Orthorhombic Fe14AlSn from first principles

This crystal was built from Fe14AlGe (Cmmm) by replacing Ge by Sn.

The DFT code relaxed the cell in PBEsol, with the DFT code's soft PAW datasets, plane waves to 420 eV, Gaussian smearing of 0.1 eV. A copy was also relaxed with the hybrid HSE06 and r2SCAN.

Computing times, on virtual CPUs of a shared AMD EPYC server
Method | k-points | One run
PBEsol | 7×7×4 | 2 min on 2 CPUs
r2SCAN | 7×7×4 | 78 s on 2 CPUs
HSE12 | 7×7×4 | 2.4 min on 16 CPUs
HSE06 | 7×7×4 | 1.7 min on 16 CPUs
One run is the wall time to compute the 16-atom cell from scratch, at fixed geometry with those k-points, plus any analysis of its bands, orbitals and charges, which differs between methods.

HSE06 tends to make a metal's bands too wide and its moments too large, so a GGA is often nearer to measurement. The spins were started parallel, and another order may lie lower.

The crystal is orthorhombic (Cmmm). Its primitive cell in POSCAR format:
Fe14AlSn
1.0
2.9065 -3.9952 0
2.9065 3.9952 0
0 0 7.9741
Al Fe Sn
1 14 1
Direct
0.5 0.5 0.5
0 0 0
0.5 0.5 0
0 0.5 0
0.5 0 0
0 0.5 0.5
0.5 0 0.5
0.7484 0.2516 0.2494
0.2516 0.7484 0.7506
0.2516 0.7484 0.2494
0.7484 0.2516 0.7506
0.2555 0.2555 0.2372
0.7445 0.7445 0.7628
0.7445 0.7445 0.2372
0.2555 0.2555 0.7628
0 0 0.5

Formation energy (eV/atom): PBEsol gives 0.007, r2SCAN gives 0.005
Spin moment per atom (μB): PBEsol gives 1.86, HSE06 gives 2.49, r2SCAN gives 2.29
Volume per atom (Å³): PBEsol gives 11.57, r2SCAN gives 12.43
Bulk modulus (GPa): PBEsol gives 175

It has no band gap in PBEsol, and the states at the Fermi level are mainly Fe d. It has none in HSE12 or HSE06 either. The machine-learned potential SevenNet-0 has no result, as it relaxes the parent to another structure.

At 0 K, PBEsol finds no imaginary vibration at the zone centre, though r2SCAN finds almost no stiffness against one strain.